Relaxed structures: CaZrCo4Si4

One point defect at a time was put into CaZrCo4Si4: Si vacancy (site 1 of 2); Co vacancy (site 1 of 2); Si-on-Co antisite (site 1 of 2). The perfect cell has 30 atoms. Its lattice was held, and the atoms relaxed.

A neutral Si vacancy (site 1 of 2) in CaZrCo4Si4 (C2/m), 30-atom cell, relaxed in PBEsol:
29
Lattice="2.7434 0 -7.031 5.1624 -5.6746 -0.0031 -5.1624 -5.6746 0.0031" pbc="T T T"
Co -0.133 -7.553 -6.176
Co -0.133 -3.796 -6.176
Co 4.879 -5.675 -6.075
Si 1.02 -5.675 -5.773
Si 0.937 -9.474 -5.738
Si 0.937 -1.875 -5.738
Si 3.259 -9.426 -4.855
Si 3.259 -1.923 -4.855
Co 4.284 -7.469 -4.426
Co -0.82 -5.675 -4.427
Co 4.284 -3.88 -4.426
Ca 1.403 -7.545 -3.534
Ca -3.77 -5.675 -3.512
Ca 1.403 -3.804 -3.534
Co -1.569 -7.557 -2.611
Co 3.632 -5.675 -2.608
Co -1.569 -3.792 -2.611
Si -0.504 -9.45 -2.192
Si -0.474 -5.675 -2.176
Si -0.504 -1.899 -2.192
Si 1.767 -9.466 -1.288
Si 1.767 -1.883 -1.288
Si 1.822 -5.675 -1.238
Co 2.892 -7.59 -0.853
Co -2.275 -5.675 -0.873
Co 2.892 -3.759 -0.853
Zr 0.006 -7.568 -0.007
Zr 5.11 -5.675 -0.015
Zr 0.006 -3.782 -0.007

A neutral Co vacancy (site 1 of 2) in CaZrCo4Si4 (C2/m), 30-atom cell, relaxed in PBEsol:
29
Lattice="2.7434 0 -7.031 5.1624 -5.6746 -0.0031 -5.1624 -5.6746 0.0031" pbc="T T T"
Co -0.107 -7.626 -6.198
Co 4.972 -5.675 -6.18
Co -0.107 -3.724 -6.198
Si 1.009 -9.509 -5.739
Si 0.809 -5.675 -5.711
Si 1.009 -1.84 -5.739
Si 3.191 -5.675 -4.866
Si 3.384 -9.638 -4.794
Si 3.384 -1.712 -4.794
Co 4.302 -7.589 -4.437
Co 4.302 -3.76 -4.437
Ca 1.382 -7.603 -3.534
Ca -3.781 -5.675 -3.494
Ca 1.382 -3.747 -3.534
Co -1.576 -7.607 -2.565
Co 3.566 -5.675 -2.637
Co -1.576 -3.743 -2.565
Si -0.566 -5.675 -2.284
Si -0.494 -9.484 -2.175
Si -0.494 -1.866 -2.175
Si 1.77 -9.437 -1.282
Si 1.724 -5.675 -1.318
Si 1.77 -1.912 -1.282
Co 2.884 -7.524 -0.856
Co -2.267 -5.675 -0.854
Co 2.884 -3.826 -0.856
Zr -0.028 -7.563 -0.003
Zr -5.144 -5.675 0.002
Zr -0.028 -3.786 -0.003

A neutral Si-on-Co antisite (site 1 of 2) in CaZrCo4Si4 (C2/m), 30-atom cell, relaxed in PBEsol:
30
Lattice="2.7434 0 -7.031 5.1624 -5.6746 -0.0031 -5.1624 -5.6746 0.0031" pbc="T T T"
Co 5.014 -5.675 -6.16
Co -0.171 -7.523 -6.143
Co -0.171 -3.826 -6.143
Si 0.944 -9.442 -5.751
Si 1.091 -5.675 -5.818
Si 0.944 -1.908 -5.751
Si 3.147 -9.36 -4.889
Si 3.147 -1.99 -4.889
Si 3.245 -5.675 -4.845
Co 4.333 -7.569 -4.399
Si -0.844 -5.675 -4.434
Co 4.333 -3.78 -4.399
Ca 1.383 -7.557 -3.5
Ca 6.518 -5.675 -3.528
Ca 1.383 -3.792 -3.5
Co -1.569 -7.533 -2.648
Co 3.608 -5.675 -2.613
Co -1.569 -3.817 -2.648
Si -0.485 -9.438 -2.167
Si -0.485 -1.912 -2.167
Si -0.456 -5.675 -2.053
Si 1.786 -9.443 -1.284
Si 1.795 -5.675 -1.279
Si 1.786 -1.906 -1.284
Co 2.9 -7.556 -0.859
Co -2.312 -5.675 -0.872
Co 2.9 -3.793 -0.859
Zr 0.012 -7.586 -0.011
Zr 5.143 -5.675 -0.022
Zr 0.012 -3.763 -0.011
